Computed properties of ScCo2Ga2 (I4/mmm)

This crystal was modelled from YCo2Ga2 (I4/mmm) by replacing Y by Sc.

Structure relaxed by r2SCAN in the program VASP. Also run on that structure: the hybrid HSE06 (VASP) and RPA@r2SCAN (VASP). Relaxed separately: PBEsol (GPAW).

Computing times, on virtual CPUs of a shared AMD EPYC server
Method | k-points | One run
r2SCAN (VASP) | 10×10×10 | not given
r2SCAN (GPAW) | 10×10×10 | 5.1 min on 8 CPUs
PBEsol (GPAW) | 10×10×10 | 2.2 min on 4 CPUs
MGGAC (VASP) | 10×10×10 | not given
HSE06 (VASP) | 8×8×8 | not given
RPA@r2SCAN (VASP) | n/a | not given
PBEsol+DMFT (w2dynamics) | 12×12×12 | not given
One run is the wall time to compute the 5-atom cell from scratch, at fixed geometry with those k-points, plus any analysis of its bands, orbitals and charges, which differs between methods. HSE06 (VASP) takes its exact exchange from every second k-point along each axis. The RPA's time for a cell covers about twenty starts of its program, on the primitive cell and several k-meshes, which count as one run. DMFT's k-points and times are for primitive cells, which can have fewer atoms, and one run covers its bands and all the iterations of its loop.

The properties listed below are for a state with no moment on Co. The RPA's numerical error is about 5 meV per atom in a crystal with a clear gap and 15 in one without, or at times three times that, so it doesn't resolve smaller differences. Its formation energies count from magnetic elements whose own energies can be 0.1 to 0.2 eV per atom off. HSE06 tends to make a metal's bands too wide and its moments too large, so a GGA is often nearer to measurement. The density of states is a broadened average over interpolated bands, and can be 20% or more from the value at the Fermi level itself.

The crystal is tetragonal (I4/mmm). Its primitive cell in extended XYZ format, in Å:
5
Lattice="0 -3.9301 0 -3.9301 0 0 1.9651 -1.9651 -4.8021" pbc="T T T"
Co -1.965 -3.93 -2.401
Co 0 -1.965 -2.401
Ga -1.965 -1.965 -1.222
Ga 0 -3.93 -3.58
Sc 0 0 0

Property | r2SCAN | HSE06 | PBEsol | RPA@r2SCAN
Formation energy (eV/atom) | −0.284 | n/a | −0.327 | −0.299
Volume per atom (Å³) | 14.83 | n/a | 14.77 | n/a
Density of states at E_F (states/eV per atom) | 0.58 | 0.41 | 0.85 | n/a

It has no band gap in r2SCAN, and the states at the Fermi level are mainly Co d. It has none in HSE06 either. Dynamical mean-field theory (PBEsol+DMFT in w2dynamics; U = 7.3 eV and J = 0.88 eV on Co d) describes the paramagnet at 600 K. Such results depend on U and J. The paramagnet is a Fermi liquid. It has a mass enhancement of 1.3 and no large unscreened d moment.

At 0 K, the machine-learned potential PET-OMat-S finds it unstable, with imaginary vibration in a supercell of 40 atoms (down to 40i cm⁻¹).